Relaxed structures: AgCuIn2Se4

In AgCuIn2Se4, one Se atom in 16 was replaced by S or Sb. All runs used one cell of 32 atoms, in which the atoms and the lattice relaxed.

AgCuIn2Se4 (I-42m), relaxed in r2SCANh:
{"group": "I-42m", "cell": {"a": 5.923, "c": 11.89}, "sites": [["Ag", "2a", 0, 0, 0], ["Cu", "2b", 0, 0, 0.5], ["In", "4d", 0, 0.5, 0.25], ["Se", "8i", 0.2342, 0.2342, 0.6194]]}

AgCuIn2Se4 (I-42m), relaxed in HSE06:
{"group": "I-42m", "cell": {"a": 5.938, "c": 11.991}, "sites": [["Ag", "2a", 0, 0, 0], ["Cu", "2b", 0, 0, 0.5], ["In", "4d", 0, 0.5, 0.25], ["Se", "8i", 0.2353, 0.2353, 0.6205]]}

S substituting for Se in AgCuIn2Se4 (I-42m), 1 in 16, relaxed in r2SCAN:
32
Lattice="5.9404 -5.9404 0.0086 -5.9274 -5.9274 0 5.9254 0.002 -11.8028" pbc="T T T"
Ag 5.929 -5.929 -11.768
Cu 2.969 -2.969 -11.778
Se 4.333 -7.506 -10.378
Se 1.571 -4.36 -10.389
Se 7.506 -4.333 -10.378
Se 4.36 -1.571 -10.389
In 5.926 -8.901 -8.831
In 2.936 -5.94 -8.804
In 8.901 -5.926 -8.831
In 5.94 -2.936 -8.804
S 1.377 -7.304 -7.354
Se 4.555 -10.483 -7.254
Se 7.321 -7.321 -7.274
Se 4.541 -4.541 -7.262
Ag 2.893 -8.82 -6.009
Cu 0.089 -6.016 -6.007
Cu 5.935 -5.935 -5.872
Ag 2.954 -2.954 -5.859
Se 1.413 -10.456 -4.518
Se -1.343 -7.31 -4.523
Se 4.528 -7.34 -4.518
Se 1.382 -4.584 -4.523
In -2.946 -5.922 -2.975
In -0.006 -2.982 -2.975
In 0.015 -8.898 -2.94
In 2.971 -5.942 -2.94
Se 1.59 -7.517 -1.358
Se -1.572 -4.355 -1.382
Se 4.361 -4.361 -1.379
Se 1.59 -1.59 -1.424
Cu 2.966 -2.966 0.003
Ag 0.015 -0.015 -0.019

S substituting for Se in AgCuIn2Se4 (I-42m), 1 in 16, relaxed in PBEsol:
32
Lattice="5.9078 -5.9078 0.006 -5.8958 -5.8958 0 5.8959 -0.0001 -11.6503" pbc="T T T"
Ag 5.899 -5.899 -11.618
Cu 2.955 -2.955 -11.624
Se 4.318 -7.463 -10.277
Se 1.561 -4.346 -10.285
Se 7.463 -4.318 -10.277
Se 4.346 -1.561 -10.285
In 5.897 -8.856 -8.721
In 2.924 -5.913 -8.688
In 8.856 -5.897 -8.721
In 5.913 -2.924 -8.688
S 1.379 -7.275 -7.228
Se 7.288 -7.288 -7.152
Se 4.524 -10.42 -7.134
Se 4.51 -4.51 -7.138
Ag 2.879 -8.775 -5.934
Cu 0.085 -5.981 -5.936
Cu 5.902 -5.902 -5.798
Ag 2.938 -2.938 -5.781
Se 1.412 -10.394 -4.493
Se -1.339 -7.275 -4.496
Se 4.498 -7.307 -4.493
Se 1.379 -4.557 -4.496
In 0.016 -8.851 -2.904
In -2.928 -5.89 -2.937
In 2.955 -5.912 -2.904
In -0.005 -2.967 -2.937
Se 1.573 -1.573 -1.376
Se 1.575 -7.471 -1.311
Se -1.559 -4.337 -1.334
Se 4.341 -4.341 -1.334
Cu 2.948 -2.948 0.001
Ag 0.011 -0.011 -0.017

S substituting for Se in AgCuIn2Se4 (I-42m), 1 in 16, relaxed in r2SCANh:
32
Lattice="5.9134 -5.9134 0.0086 -5.9001 -5.9001 0 5.8983 0.0018 -11.8518" pbc="T T T"
Ag 5.902 -5.902 -11.817
Cu 2.955 -2.955 -11.828
Se 4.318 -7.47 -10.406
Se 1.561 -4.343 -10.416
Se 7.47 -4.318 -10.406
Se 4.343 -1.561 -10.416
In 5.9 -8.861 -8.867
In 8.861 -5.9 -8.867
In 2.925 -5.913 -8.843
In 5.913 -2.925 -8.843
S 1.376 -7.276 -7.404
Se 4.531 -10.431 -7.299
Se 7.292 -7.292 -7.319
Se 4.516 -4.516 -7.309
Ag 2.879 -8.78 -6.027
Cu 0.09 -5.99 -6.033
Cu 5.907 -5.907 -5.898
Ag 2.94 -2.94 -5.881
Se 1.409 -10.405 -4.52
Se -1.34 -7.279 -4.525
Se 4.505 -7.309 -4.52
Se 1.379 -4.56 -4.525
In 0.015 -8.857 -2.952
In -2.932 -5.894 -2.988
In 2.957 -5.915 -2.952
In -0.006 -2.968 -2.988
Se 1.579 -7.479 -1.38
Se -1.562 -4.338 -1.405
Se 4.344 -4.344 -1.401
Se 1.579 -1.579 -1.446
Cu 2.952 -2.952 0.002
Ag 0.015 -0.015 -0.018

S substituting for Se in AgCuIn2Se4 (I-42m), 1 in 16, relaxed in HSE06:
32
Lattice="5.9286 -5.9286 0.0049 -5.9157 -5.9157 0 5.9175 -0.0018 -11.956" pbc="T T T"
Ag 5.916 -5.916 -11.926
Cu 2.963 -2.963 -11.933
Se 4.342 -7.489 -10.488
Se 1.565 -4.367 -10.496
Se 7.489 -4.342 -10.488
Se 4.367 -1.565 -10.496
In 5.922 -8.89 -8.949
In 2.938 -5.937 -8.923
In 8.89 -5.922 -8.949
In 5.937 -2.938 -8.923
S 1.392 -7.307 -7.483
Se 4.536 -10.452 -7.381
Se 7.317 -7.317 -7.4
Se 4.521 -4.521 -7.389
Ag 2.892 -8.807 -6.067
Cu 0.088 -6.004 -6.089
Cu 5.92 -5.92 -5.957
Ag 2.948 -2.948 -5.937
Se -1.348 -7.306 -4.554
Se 1.391 -4.568 -4.554
Se 1.419 -10.432 -4.55
Se 4.516 -7.335 -4.55
In 0.017 -8.884 -2.981
In -2.937 -5.914 -3.013
In 2.968 -5.933 -2.981
In -0.002 -2.979 -3.013
Se 1.573 -1.573 -1.469
Se 1.574 -7.49 -1.408
Se -1.563 -4.353 -1.433
Se 4.358 -4.358 -1.429
Cu 2.955 -2.955 0
Ag 0.008 -0.008 -0.016

Sb substituting for Se in AgCuIn2Se4 (I-42m), 1 in 16, relaxed in r2SCAN:
32
Lattice="5.9192 -5.9192 -0.0148 -5.9787 -5.9787 0 5.9635 0.0152 -11.9862" pbc="T T T"
Cu 2.966 -8.944 -11.978
Ag 5.855 -11.833 -11.911
Se 4.368 -7.529 -10.623
Se 7.529 -4.368 -10.623
Se 1.6 -4.336 -10.615
Se 4.336 -1.6 -10.615
In 5.954 -8.881 -9.046
In 2.933 -5.979 -9.011
In 8.881 -5.954 -9.046
In 5.979 -2.933 -9.011
Se 4.541 -10.52 -7.493
Se 4.578 -4.578 -7.508
Se 7.323 -7.323 -7.431
Sb 1.373 -7.351 -7.2
Ag 3.031 -3.031 -6.086
Cu 5.918 -5.918 -6.021
Ag 3.059 -9.037 -5.941
Cu -0.138 -5.841 -5.851
Se 1.339 -10.54 -4.58
Se -1.512 -7.346 -4.557
Se 4.562 -7.318 -4.58
Se 1.368 -4.466 -4.557
In -0.055 -8.924 -3.039
In 2.945 -5.923 -3.039
In -3.047 -5.983 -2.926
In 0.004 -2.932 -2.926
Se 1.536 -7.514 -1.501
Se 4.342 -4.342 -1.47
Se -1.606 -4.373 -1.429
Se 1.553 -1.553 -1.323
Cu 2.912 -8.89 -0.072
Ag -0.021 -5.958 -0.023

Sb substituting for Se in AgCuIn2Se4 (I-42m), 1 in 16, relaxed in PBEsol:
32
Lattice="5.8892 -5.8892 -0.0116 -5.9451 -5.9451 0 5.9286 0.0165 -11.8261" pbc="T T T"
Ag 5.83 -11.775 -11.763
Cu 2.951 -8.897 -11.818
Se 4.346 -7.478 -10.508
Se 1.583 -4.32 -10.504
Se 7.478 -4.346 -10.508
Se 4.32 -1.583 -10.504
In 5.921 -8.832 -8.923
In 2.911 -5.947 -8.891
In 8.832 -5.921 -8.923
In 5.947 -2.911 -8.891
Se 4.513 -10.458 -7.365
Se 4.544 -4.544 -7.379
Se 7.288 -7.288 -7.298
Sb 1.368 -7.313 -7.066
Ag 3.007 -3.007 -6.008
Cu 5.887 -5.887 -5.946
Ag 3.05 -8.996 -5.837
Cu -0.147 -5.798 -5.748
Se 1.338 -10.481 -4.549
Se -1.51 -7.317 -4.529
Se 4.536 -7.283 -4.549
Se 1.372 -4.435 -4.529
In -0.053 -8.875 -2.996
In 2.93 -5.893 -2.996
In -3.031 -5.952 -2.888
In 0.007 -2.914 -2.888
Se 1.525 -7.47 -1.445
Se -1.59 -4.355 -1.382
Se 4.327 -4.327 -1.414
Se 1.544 -1.544 -1.271
Cu 2.901 -8.846 -0.071
Ag -0.02 -5.925 -0.028

Sb substituting for Se in AgCuIn2Se4 (I-42m), 1 in 16, relaxed in HSE06:
32
Lattice="5.8964 -5.8964 -0.0149 -5.9923 -5.9923 0 5.9588 0.0335 -12.1129" pbc="T T T"
Ag 5.827 -11.819 -12.057
Cu 2.942 -8.934 -12.105
Ag 5.92 -5.92 -12.117
Se 4.34 -7.498 -10.706
Se 1.572 -4.346 -10.707
Se 7.498 -4.34 -10.706
Se 4.346 -1.572 -10.707
In 5.926 -8.853 -9.152
In 8.853 -5.926 -9.152
In 2.921 -5.95 -9.1
In 5.95 -2.921 -9.1
Se 4.509 -10.501 -7.606
Se 7.303 -7.303 -7.55
Se 4.543 -4.543 -7.604
Sb 1.343 -7.335 -7.311
Cu 5.897 -5.897 -6.088
Ag 3.007 -3.007 -6.135
Ag 3.041 -9.033 -5.989
Cu -0.168 -5.825 -5.883
Se 1.314 -10.51 -4.608
Se -1.536 -7.36 -4.581
Se 4.518 -7.306 -4.608
Se 1.367 -4.456 -4.581
In -0.078 -8.915 -3.061
In 2.923 -5.915 -3.061
In -3.058 -5.98 -2.962
In -0.012 -2.935 -2.962
Se 1.5 -7.493 -1.535
Se -1.607 -4.385 -1.471
Se 4.34 -4.34 -1.516
Se 1.546 -1.546 -1.39
Cu 2.882 -8.874 -0.061
